Relaxed structures: GaNbO4

In GaNbO4, one O atom in 24 (site 1 of 4) was replaced by S or Se. All runs used one cell of 36 atoms, in which the atoms and the lattice relaxed.

GaNbO4 (C2/m), relaxed in r2SCAN+D3(BJ):
{"group": "C2/m", "cell": {"a": 12.46, "b": 3.788, "c": 6.608, "beta": 107.9}, "sites": [["Ga", "4i", 0.1976, 0, 0.3161], ["Nb", "4i", 0.1035, 0, 0.7323], ["O", "4i", 0.0545, 0, 0.3654], ["O", "4i", 0.1376, 0, 0.0165], ["O", "4i", 0.1379, 0.5, 0.7021], ["O", "4i", 0.2407, 0.5, 0.3542]]}

S substituting for O (site 1 of 4) in GaNbO4 (C2/m), 1 in 24, relaxed in HSE06:
36
Lattice="2.0876 -3.7324 -6.2984 -4.3691 1.9097 -6.3111 6.4628 5.6488 -0.0415" pbc="T T T"
O 1.567 1.906 -10.751
S 4.162 3.212 -10.577
O 0.144 -0.029 -10.354
O 2.129 -0.023 -8.6
O -0.276 1.919 -8.605
O 2.099 3.903 -8.587
O -0.282 -1.95 -8.54
O -1.91 -0.013 -8.276
Ga 0.194 -0.04 -8.316
Ga 0.165 3.856 -8.307
Nb -2.377 1.906 -8.054
Nb 3.9 0.039 -7.978
O 4.209 1.902 -8.009
Nb 3.881 3.794 -8.021
O 6.551 1.893 -6.501
O 0.377 0.022 -6.427
O 0.312 3.832 -6.4
O -2.318 1.884 -6.285
O 3.76 -0.098 -6.199
O 3.8 3.903 -6.218
Nb 0.306 0.003 -4.651
Nb 6.393 1.934 -4.746
Nb 0.168 3.822 -4.618
O 6.429 3.784 -4.465
Ga -2.231 1.84 -4.371
O -0.225 1.898 -4.43
Ga 3.959 -0.049 -4.318
Ga 3.803 3.855 -4.333
O 4.421 2.009 -4.103
O 4.702 5.575 -4.126
O 2.07 0.043 -4.021
O 1.944 3.832 -4.004
O 3.992 3.868 -2.285
O 0.17 0.001 -2.221
Ga 4.743 5.647 -2.059
O 2.464 1.9 -1.928

S substituting for O (site 1 of 4) in GaNbO4 (C2/m), 1 in 24, relaxed in PBEsol:
36
Lattice="2.0885 -3.7381 -6.291 -4.3751 1.9193 -6.3091 6.4687 5.6631 -0.0437" pbc="T T T"
O 1.566 1.915 -10.743
S 4.164 3.177 -10.572
O 0.131 -0.015 -10.349
O 2.128 -0.003 -8.602
O -0.274 1.932 -8.595
O 2.111 3.906 -8.617
O -0.304 -1.936 -8.527
O -1.92 -0.001 -8.288
Ga 0.193 -0.017 -8.31
Ga 0.175 3.865 -8.306
Nb -2.389 1.922 -8.061
Nb 3.914 0.043 -7.983
O 4.261 1.907 -8
Nb 3.909 3.808 -8.035
O 6.572 1.911 -6.49
O 0.366 0.029 -6.423
O 0.322 3.838 -6.405
O -2.33 1.894 -6.277
O 3.756 -0.098 -6.192
O 3.805 3.915 -6.219
Nb 6.408 1.941 -4.717
Nb 0.294 0.013 -4.631
Nb 0.164 3.835 -4.609
Ga -2.253 1.855 -4.369
O -0.239 1.909 -4.416
O 6.421 3.802 -4.444
Ga 3.96 -0.037 -4.316
Ga 3.815 3.859 -4.334
O 4.416 2.003 -4.101
O 4.691 5.595 -4.12
O 2.069 0.051 -4.011
O 1.952 3.845 -3.994
O 4.006 3.866 -2.282
O 0.155 0.017 -2.232
Ga 4.725 5.664 -2.058
O 2.467 1.905 -1.933

S substituting for O (site 1 of 4) in GaNbO4 (C2/m), 1 in 24, relaxed in r2SCAN:
36
Lattice="2.0949 -3.7432 -6.3072 -4.3713 1.9154 -6.3157 6.4692 5.662 -0.0448" pbc="T T T"
O 1.573 1.908 -10.759
S 4.174 3.254 -10.619
O 0.143 -0.026 -10.367
O -0.265 -1.947 -8.553
O 2.135 -0.018 -8.611
O -0.262 1.921 -8.61
O 2.102 3.905 -8.603
O -1.903 -0.014 -8.287
Ga 0.201 -0.034 -8.33
Ga 0.169 3.86 -8.325
Nb -2.377 1.909 -8.053
Nb 3.916 0.035 -7.992
O 4.244 1.907 -8.044
Nb 3.894 3.802 -8.034
O 6.534 1.898 -6.527
O 0.379 0.019 -6.443
O 0.315 3.84 -6.423
O -2.29 1.888 -6.272
O 3.772 -0.093 -6.199
O 3.817 3.906 -6.217
Nb 6.394 1.931 -4.757
Nb 0.303 -0.001 -4.654
Nb 0.175 3.833 -4.628
O 6.386 3.796 -4.462
Ga -2.224 1.849 -4.358
O -0.216 1.902 -4.421
Ga 3.965 -0.049 -4.319
Ga 3.826 3.859 -4.334
O 4.406 1.995 -4.106
O 4.691 5.6 -4.126
O 2.075 0.024 -4.022
O 1.961 3.851 -4.014
O 4.015 3.867 -2.294
O 0.16 -0.002 -2.207
Ga 4.737 5.66 -2.068
O 2.467 1.902 -1.937

S substituting for O (site 1 of 4) in GaNbO4 (C2/m), 1 in 24, relaxed in r2SCAN+D3(BJ):
36
Lattice="2.0879 -3.7338 -6.2888 -4.3601 1.9157 -6.3014 6.4489 5.6505 -0.046" pbc="T T T"
O 1.563 1.909 -10.735
S 4.16 3.219 -10.603
O 0.134 -0.02 -10.343
O 2.123 -0.009 -8.591
O -0.26 1.924 -8.586
O 2.096 3.898 -8.594
O -0.272 -1.935 -8.529
O -1.903 -0.008 -8.275
Ga 0.197 -0.023 -8.31
Ga 0.17 3.857 -8.306
Nb 3.903 0.036 -7.971
Nb -2.375 1.911 -8.033
O 4.243 1.904 -8.02
Nb 3.888 3.797 -8.019
O 6.513 1.907 -6.508
O 0.375 0.022 -6.428
O 0.321 3.834 -6.411
O -2.281 1.888 -6.255
O 3.75 -0.094 -6.181
O 3.802 3.905 -6.205
Nb 6.377 1.931 -4.739
Nb 0.299 0.004 -4.641
Nb 0.173 3.829 -4.618
O -0.218 1.902 -4.405
O 6.373 3.791 -4.44
Ga 3.95 -0.045 -4.307
Ga -2.224 1.85 -4.347
Ga 3.815 3.851 -4.326
O 4.388 1.991 -4.1
O 4.674 5.59 -4.116
O 2.068 0.032 -4.007
O 1.956 3.838 -4.001
O 4.006 3.857 -2.285
O 0.154 0.005 -2.198
Ga 4.715 5.65 -2.063
O 2.459 1.899 -1.932

S substituting for O (site 1 of 4) in GaNbO4 (C2/m), 1 in 24, relaxed in r2SCAN0:
36
Lattice="2.0785 -3.721 -6.2579 -4.3399 1.9065 -6.2687 6.4169 5.6256 -0.0435" pbc="T T T"
O 1.557 1.899 -10.677
S 4.139 3.234 -10.548
O 0.143 -0.024 -10.288
O -0.265 -1.93 -8.487
O 2.118 -0.012 -8.546
O -0.267 1.909 -8.542
O 2.084 3.876 -8.539
Ga 0.197 -0.032 -8.262
Ga 0.165 3.837 -8.259
O -1.895 -0.014 -8.222
Nb -2.359 1.898 -7.993
O 4.219 1.894 -7.991
Nb 3.865 3.775 -7.974
Nb 3.89 0.035 -7.933
O 6.474 1.89 -6.47
O 0.369 0.017 -6.386
O 0.306 3.82 -6.369
O 3.747 -0.088 -6.156
O -2.268 1.881 -6.23
O 3.791 3.875 -6.174
Nb 6.335 1.918 -4.718
Nb 0.293 -0.003 -4.614
Nb 0.171 3.814 -4.59
O -0.211 1.892 -4.386
O 6.316 3.77 -4.423
Ga 3.931 -0.053 -4.286
Ga -2.202 1.843 -4.327
Ga 3.799 3.835 -4.301
O 4.367 1.979 -4.072
O 4.648 5.57 -4.092
O 2.055 0.016 -3.989
O 1.945 3.824 -3.982
O 3.983 3.841 -2.275
O 0.157 -0.001 -2.194
Ga 4.693 5.627 -2.049
O 2.445 1.89 -1.922

Se substituting for O (site 1 of 4) in GaNbO4 (C2/m), 1 in 24, relaxed in HSE06:
36
Lattice="2.0954 -3.7156 -6.2853 -4.3999 1.9191 -6.3131 6.5161 5.6569 -0.0528" pbc="T T T"
O 1.546 1.942 -10.741
Se 4.208 3.048 -10.704
O 0.151 -0.003 -10.34
O -0.273 -1.94 -8.555
O 2.129 0.003 -8.579
O -0.277 1.947 -8.604
O 2.101 3.95 -8.576
O -1.921 -0.005 -8.289
Ga 0.187 -0.026 -8.307
Ga 0.15 3.896 -8.295
Nb 3.902 0.067 -7.957
Nb -2.376 1.928 -8.045
O 4.168 1.931 -7.98
Nb 3.877 3.825 -8.021
O 6.493 1.969 -6.513
O 0.378 0.027 -6.419
O 0.319 3.854 -6.388
O -2.246 1.895 -6.285
O 3.763 -0.082 -6.176
O 3.806 3.952 -6.219
Nb 6.386 1.987 -4.755
Nb 0.333 0.025 -4.643
Nb 0.165 3.845 -4.607
Ga -2.209 1.848 -4.355
O -0.218 1.913 -4.414
O 6.609 3.799 -4.432
Ga 3.984 -0.046 -4.302
Ga 3.791 3.894 -4.326
O 4.453 2.068 -4.093
O 4.807 5.55 -4.128
O 2.093 0.087 -4.004
O 1.942 3.776 -3.979
O 3.999 3.906 -2.273
O 0.187 0.015 -2.161
Ga 4.811 5.659 -2.061
O 2.495 1.916 -1.905

Se substituting for O (site 1 of 4) in GaNbO4 (C2/m), 1 in 24, relaxed in PBEsol:
36
Lattice="2.0914 -3.7192 -6.2718 -4.4057 1.9317 -6.3106 6.5177 5.6732 -0.0543" pbc="T T T"
O 1.541 1.956 -10.726
Se 4.202 3.004 -10.707
O 0.131 0.016 -10.327
O 2.119 0.023 -8.574
O -0.277 1.967 -8.588
O 2.116 3.957 -8.611
O -0.321 -1.925 -8.532
O -1.934 0.017 -8.3
Ga 0.176 0.006 -8.295
Ga 0.162 3.91 -8.289
Nb -2.393 1.95 -8.051
Nb 3.907 0.071 -7.954
O 4.207 1.937 -7.971
Nb 3.911 3.841 -8.036
O 6.503 1.993 -6.492
O 0.362 0.037 -6.411
O 0.331 3.863 -6.391
O -2.262 1.91 -6.275
O 3.753 -0.08 -6.161
O 3.809 3.968 -6.222
Nb 6.403 2 -4.714
Nb 0.318 0.041 -4.619
Nb 0.159 3.86 -4.594
Ga -2.237 1.867 -4.355
O -0.24 1.928 -4.397
O 6.608 3.825 -4.402
Ga 3.983 -0.025 -4.295
Ga 3.798 3.899 -4.328
O 4.446 2.062 -4.089
O 4.791 5.571 -4.119
O 2.09 0.106 -3.99
O 1.947 3.776 -3.966
O 4.009 3.905 -2.267
O 0.168 0.04 -2.172
Ga 4.786 5.679 -2.058
O 2.498 1.921 -1.905

Se substituting for O (site 1 of 4) in GaNbO4 (C2/m), 1 in 24, relaxed in r2SCAN:
36
Lattice="2.1013 -3.7232 -6.2886 -4.404 1.9266 -6.3157 6.5224 5.6678 -0.0564" pbc="T T T"
Se 4.218 3.059 -10.768
O 1.544 1.946 -10.748
O 0.142 0.001 -10.349
O -0.273 -1.938 -8.564
O 2.127 0.008 -8.585
O -0.263 1.954 -8.606
O 2.108 3.953 -8.596
O -1.916 0 -8.303
Ga 0.186 -0.014 -8.319
Ga 0.158 3.903 -8.309
Nb 3.91 0.063 -7.964
Nb -2.379 1.935 -8.04
O 4.191 1.936 -8.014
Nb 3.896 3.832 -8.032
O 6.459 1.989 -6.53
O 0.376 0.024 -6.435
O 0.326 3.862 -6.409
O -2.211 1.897 -6.269
O 3.766 -0.074 -6.17
O 3.822 3.959 -6.217
Nb 6.395 1.988 -4.756
Nb 0.332 0.026 -4.646
Nb 0.168 3.856 -4.614
O -0.214 1.919 -4.4
O 6.599 3.812 -4.415
Ga 3.988 -0.042 -4.299
Ga -2.208 1.852 -4.343
Ga 3.806 3.898 -4.324
O 4.444 2.061 -4.092
O 4.803 5.567 -4.125
O 2.098 0.086 -3.999
O 1.955 3.785 -3.982
O 4.019 3.906 -2.275
O 0.175 0.019 -2.133
Ga 4.806 5.67 -2.062
O 2.5 1.919 -1.907

Se substituting for O (site 1 of 4) in GaNbO4 (C2/m), 1 in 24, relaxed in r2SCAN+D3(BJ):
36
Lattice="2.0932 -3.7121 -6.2675 -4.3928 1.928 -6.3006 6.4997 5.6544 -0.0574" pbc="T T T"
Se 4.202 3.025 -10.776
O 1.532 1.949 -10.721
O 0.13 0.009 -10.323
O 2.112 0.018 -8.562
O -0.262 1.959 -8.579
O 2.104 3.943 -8.587
O -0.29 -1.925 -8.54
O -1.917 0.009 -8.291
Ga 0.179 0 -8.297
Ga 0.16 3.9 -8.286
Nb -2.378 1.938 -8.017
O 4.186 1.933 -8.004
Nb 3.891 3.825 -8.016
Nb 3.894 0.063 -7.941
O 6.42 2.006 -6.507
O 0.369 0.024 -6.418
O 0.334 3.853 -6.394
O -2.192 1.896 -6.25
O 3.806 3.955 -6.206
O 3.74 -0.066 -6.149
Nb 6.378 1.99 -4.732
Nb 0.327 0.033 -4.631
Nb 0.166 3.853 -4.602
O -0.219 1.919 -4.38
O 6.592 3.808 -4.382
Ga 3.972 -0.034 -4.286
Ga -2.212 1.853 -4.33
Ga 3.791 3.888 -4.315
O 4.425 2.058 -4.082
O 4.784 5.552 -4.112
O 2.089 0.101 -3.98
O 1.95 3.76 -3.968
O 4.01 3.894 -2.261
O 0.166 0.029 -2.113
Ga 4.779 5.658 -2.052
O 2.491 1.916 -1.896

Se substituting for O (site 1 of 4) in GaNbO4 (C2/m), 1 in 24, relaxed in r2SCAN0:
36
Lattice="2.0868 -3.6997 -6.2404 -4.3729 1.9188 -6.2696 6.4686 5.6271 -0.056" pbc="T T T"
O 1.526 1.939 -10.666
Se 4.182 3.036 -10.7
O 0.142 0.003 -10.272
O -0.271 -1.922 -8.5
O 2.11 0.015 -8.521
O -0.268 1.944 -8.541
O 2.09 3.921 -8.533
Ga 0.183 -0.012 -8.253
O -1.905 0 -8.241
Ga 0.153 3.881 -8.244
Nb -2.36 1.924 -7.981
O 4.166 1.921 -7.963
Nb 3.865 3.802 -7.974
Nb 3.884 0.061 -7.906
O 6.403 1.979 -6.475
O 0.366 0.023 -6.379
O 0.316 3.841 -6.355
O -2.187 1.888 -6.228
O 3.794 3.926 -6.176
O 3.741 -0.069 -6.128
Nb 6.336 1.975 -4.719
Nb 0.323 0.027 -4.607
Nb 0.162 3.838 -4.577
O -0.212 1.91 -4.365
O 6.538 3.783 -4.375
Ga 3.955 -0.047 -4.268
Ga -2.191 1.845 -4.312
Ga 3.772 3.872 -4.294
O 4.405 2.048 -4.06
O 4.759 5.53 -4.094
O 2.08 0.08 -3.968
O 1.937 3.754 -3.952
O 3.987 3.878 -2.255
O 0.174 0.02 -2.122
Ga 4.762 5.633 -2.044
O 2.477 1.905 -1.892
